Crystal record: Sr3HfNb2O9 (P4/mmm)

Sr3HfNb2O9 was built from Sr3HfTi2O9 (P4/mmm; itself made from SrTiO3 by substitution) by replacing Ti by Zr, then replacing Zr by Nb.

Method
Structure relaxed by r2SCAN in the program VASP. Relaxed separately: the machine-learned potential CHGNet 0.3.0.

Computing times, on virtual CPUs of a shared Intel Xeon server
Method | k-points | One run
r2SCAN (VASP) | 8×8×3 | not given
r2SCAN (GPAW) | 8×8×3 | 7.6 min on 8 CPUs
LAK (VASP) | 8×8×3 | not given
CHGNet 0.3.0 | n/a | under 1 s on 1 CPU
One run is the wall time to compute the 15-atom cell from scratch, at fixed geometry with those k-points, plus any analysis of its bands, orbitals and charges, which differs between methods.

The density of states is a broadened average over interpolated bands, and can be 20% or more from the value at the Fermi level itself.

Structure
The crystal is tetragonal (P4/mmm). Its primitive cell in extended XYZ format, in Å:
15
Lattice="0 4.0559 0 0 0 4.0559 12.2148 0 0" pbc="T T T"
O 2.01 2.028 0
O 0 2.028 2.028
O 2.01 0 2.028
O 6.107 2.028 0
O 4.047 2.028 2.028
O 6.107 0 2.028
O 10.204 2.028 0
O 8.168 2.028 2.028
O 10.204 0 2.028
Nb 2.002 2.028 2.028
Nb 10.212 2.028 2.028
Sr 0 0 0
Sr 4.056 0 0
Sr 8.159 0 0
Hf 6.107 2.028 2.028

Properties
Method | Formation energy (eV/atom) | Volume per atom (Å³) | Bulk modulus (GPa) | Density of states within 0.4 eV of E_F (states/eV per atom)
r2SCAN | −3.328 | 13.40 | n/a | 0.17
CHGNet 0.3.0 | n/a | 13.90 | 147 | n/a

It has no band gap in r2SCAN, and the states at the Fermi level are mainly Nb d.

Stability
At 0 K, CHGNet 0.3.0 finds a vibration that is very soft or unstable.